Relaxed structures: Cu3PS2Se2

Shear strain was applied to Cu3PS2Se2 between [100] and [010]. The strain is the decrease of the right angle between them, in hundredths of a radian. Indices refer to the conventional cell of the ordered crystal (C2). On the tetragonal axes of the simpler crystal in which S and Se aren't told apart, [010] is of the type <100> and [100] is of the type <101>. Only the atoms relaxed in the strained cells.

Cu3PS2Se2 (C2), relaxed in PBEsol:
{"group": "C2", "cell": {"a": 11.647, "b": 5.288, "c": 5.302, "beta": 116.28}, "sites": [["Cu", "2b", 0, 0.4827, 0.5], ["Cu", "4c", 0.2498, 0.4978, 0.2187], ["P", "2a", 0, 0.0155, 0], ["S", "4c", 0.1186, 0.24, 0.8804], ["Se", "4c", 0.1269, 0.7631, 0.3655]]}

Cu3PS2Se2 (C2), +2.25% shear strain between [100] and [010], relaxed in PBEsol:
8
Lattice="-5.853 -2.7095 -0.0001 -5.7935 2.5785 -0.0001 2.3474 0.0264 -4.7544" pbc="T T T"
P -3.501 -2.602 -4.752
S -5.167 -1.43 -4.18
Cu -1.065 -0.031 -3.725
Se -2.844 1.354 -3.008
Cu -4.644 -0.144 -2.389
Se -6.432 1.324 -1.73
Cu -8.206 -0.096 -1.051
S -4.193 -1.424 -0.561

Cu3PS2Se2 (C2), +4.5% shear strain between [100] and [010], relaxed in PBEsol:
8
Lattice="-5.8827 -2.775 -0.0001 -5.7638 2.513 -0.0001 2.3474 0.0528 -4.7544" pbc="T T T"
P -3.527 -2.643 -4.749
S -5.196 -1.484 -4.176
Cu -1.048 -0.048 -3.735
Se -2.832 1.316 -2.999
Cu -4.639 -0.198 -2.4
Se -6.42 1.255 -1.722
Cu -8.195 -0.179 -1.062
S -4.225 -1.474 -0.552

Cu3PS2Se2 (C2), +6.75% shear strain between [100] and [010], relaxed in PBEsol:
8
Lattice="-5.9125 -2.8405 -0.0001 -5.734 2.4475 -0.0001 2.3474 0.0792 -4.7544" pbc="T T T"
P -3.552 -2.685 -4.746
S -5.223 -1.538 -4.173
Cu -1.03 -0.063 -3.744
Se -2.821 1.277 -2.989
Cu -4.633 -0.253 -2.412
Se -6.409 1.186 -1.716
Cu -8.185 -0.26 -1.074
S -4.26 -1.523 -0.541
